Relaxed structures: CoSb

In CoSb, one Sb atom in 16 was replaced by Ga, Sn or Bi. All runs used one cell of 32 atoms, in which the atoms and the lattice relaxed.

CoSb (P63/mmc), relaxed in HSE06:
{"group": "P6_3/mmc", "cell": {"a": 3.806, "c": 5.165}, "sites": [["Co", "2a", 0, 0, 0], ["Sb", "2d", "1/3", "2/3", 0.75]]}

Ga substituting for Sb in CoSb (P63/mmc), 1 in 16, relaxed in r2SCAN:
{"group": "P-6m2", "cell": {"a": 7.663, "c": 10.293}, "sites": [["Co", "2h", "1/3", "2/3", 0.1262], ["Co", "2h", "1/3", "2/3", 0.3735], ["Co", "6n", 0.3306, 0.1653, 0.1229], ["Co", "6n", 0.3337, 0.1669, 0.3749], ["Ga", "1a", 0, 0, 0], ["Sb", "1b", 0, 0, 0.5], ["Sb", "2i", "2/3", "1/3", 0.2478], ["Sb", "3j", 0.0015, 0.5007, 0], ["Sb", "3k", 0.0011, 0.5006, 0.5], ["Sb", "6n", 0.165, 0.33, 0.2472]]}

Ga substituting for Sb in CoSb (P63/mmc), 1 in 16, relaxed in PBEsol:
{"group": "P-6m2", "cell": {"a": 7.618, "c": 10.225}, "sites": [["Co", "2h", "1/3", "2/3", 0.1261], ["Co", "2h", "1/3", "2/3", 0.3737], ["Co", "6n", 0.3303, 0.1651, 0.1229], ["Co", "6n", 0.334, 0.167, 0.3749], ["Ga", "1a", 0, 0, 0], ["Sb", "1b", 0, 0, 0.5], ["Sb", "2i", "2/3", "1/3", 0.2474], ["Sb", "3j", 0.0014, 0.5007, 0], ["Sb", "3k", 0.0011, 0.5005, 0.5], ["Sb", "6n", 0.1651, 0.3303, 0.2474]]}

Ga substituting for Sb in CoSb (P63/mmc), 1 in 16, relaxed in HSE06:
{"group": "P-6m2", "cell": {"a": 7.582, "c": 10.325}, "sites": [["Co", "2h", "1/3", "2/3", 0.1259], ["Co", "2h", "1/3", "2/3", 0.3738], ["Co", "6n", 0.3317, 0.1659, 0.1237], ["Co", "6n", 0.3337, 0.1669, 0.375], ["Ga", "1a", 0, 0, 0], ["Sb", "1b", 0, 0, 0.5], ["Sb", "2i", "2/3", "1/3", 0.2487], ["Sb", "3j", 0.0003, 0.5002, 0], ["Sb", "3k", 0.0009, 0.5005, 0.5], ["Sb", "6n", 0.1649, 0.3299, 0.2475]]}

Sn substituting for Sb in CoSb (P63/mmc), 1 in 16, relaxed in r2SCAN:
{"group": "P-6m2", "cell": {"a": 7.693, "c": 10.319}, "sites": [["Co", "2h", "1/3", "2/3", 0.125], ["Co", "2h", "1/3", "2/3", 0.3741], ["Co", "6n", 0.3325, 0.1662, 0.3755], ["Co", "6n", 0.3387, 0.1693, 0.126], ["Sb", "1b", 0, 0, 0.5], ["Sb", "2i", "2/3", "1/3", 0.253], ["Sb", "3j", 0.5, 0.0001, 0], ["Sb", "3k", 0.0012, 0.5006, 0.5], ["Sb", "6n", 0.1659, 0.3318, 0.2481], ["Sn", "1a", 0, 0, 0]]}

Sn substituting for Sb in CoSb (P63/mmc), 1 in 16, relaxed in PBEsol:
{"group": "P-6m2", "cell": {"a": 7.648, "c": 10.248}, "sites": [["Co", "2h", "1/3", "2/3", 0.1251], ["Co", "2h", "1/3", "2/3", 0.3742], ["Co", "6n", 0.3325, 0.1662, 0.3755], ["Co", "6n", 0.3387, 0.1693, 0.1259], ["Sb", "1b", 0, 0, 0.5], ["Sb", "2i", "2/3", "1/3", 0.2528], ["Sb", "3j", 0.0002, 0.5001, 0], ["Sb", "3k", 0.0012, 0.5006, 0.5], ["Sb", "6n", 0.166, 0.3319, 0.2483], ["Sn", "1a", 0, 0, 0]]}

Sn substituting for Sb in CoSb (P63/mmc), 1 in 16, relaxed in HSE06:
{"group": "P-6m2", "cell": {"a": 7.612, "c": 10.343}, "sites": [["Co", "2h", "1/3", "2/3", 0.1248], ["Co", "2h", "1/3", "2/3", 0.3742], ["Co", "6n", 0.3324, 0.1662, 0.3755], ["Co", "6n", 0.3389, 0.1695, 0.1262], ["Sb", "1b", 0, 0, 0.5], ["Sb", "2i", "2/3", "1/3", 0.2536], ["Sb", "3j", 0.5005, 0.0009, 0], ["Sb", "3k", 0.0009, 0.5004, 0.5], ["Sb", "6n", 0.1659, 0.3317, 0.2482], ["Sn", "1a", 0, 0, 0]]}

Bi substituting for Sb in CoSb (P63/mmc), 1 in 16, relaxed in r2SCAN:
{"group": "P-6m2", "cell": {"a": 7.712, "c": 10.338}, "sites": [["Bi", "1a", 0, 0, 0], ["Co", "2h", "1/3", "2/3", 0.1242], ["Co", "2h", "1/3", "2/3", 0.3754], ["Co", "6n", 0.3323, 0.1661, 0.3755], ["Co", "6n", 0.3407, 0.1704, 0.1275], ["Sb", "1b", 0, 0, 0.5], ["Sb", "2i", "2/3", "1/3", 0.2538], ["Sb", "3j", 0.5005, 0.001, 0], ["Sb", "3k", 0.0002, 0.5001, 0.5], ["Sb", "6n", 0.1673, 0.3345, 0.2503]]}

Bi substituting for Sb in CoSb (P63/mmc), 1 in 16, relaxed in PBEsol:
{"group": "P-6m2", "cell": {"a": 7.666, "c": 10.265}, "sites": [["Bi", "1a", 0, 0, 0], ["Co", "2h", "1/3", "2/3", 0.1243], ["Co", "2h", "1/3", "2/3", 0.3753], ["Co", "6n", 0.3321, 0.166, 0.3755], ["Co", "6n", 0.341, 0.1705, 0.1274], ["Sb", "1b", 0, 0, 0.5], ["Sb", "2i", "2/3", "1/3", 0.2541], ["Sb", "3j", 0.5003, 0.0007, 0], ["Sb", "3k", 0.0003, 0.5002, 0.5], ["Sb", "6n", 0.1672, 0.3344, 0.2502]]}

Bi substituting for Sb in CoSb (P63/mmc), 1 in 16, relaxed in HSE06:
{"group": "P-6m2", "cell": {"a": 7.63, "c": 10.352}, "sites": [["Bi", "1a", 0, 0, 0], ["Co", "2h", "1/3", "2/3", 0.1243], ["Co", "2h", "1/3", "2/3", 0.3754], ["Co", "6n", 0.3324, 0.1662, 0.3755], ["Co", "6n", 0.34, 0.17, 0.1272], ["Sb", "1b", 0, 0, 0.5], ["Sb", "2i", "2/3", "1/3", 0.2535], ["Sb", "3j", 0.5005, 0.0011, 0], ["Sb", "3k", 0.5001, 0.0001, 0.5], ["Sb", "6n", 0.1673, 0.3346, 0.2503]]}
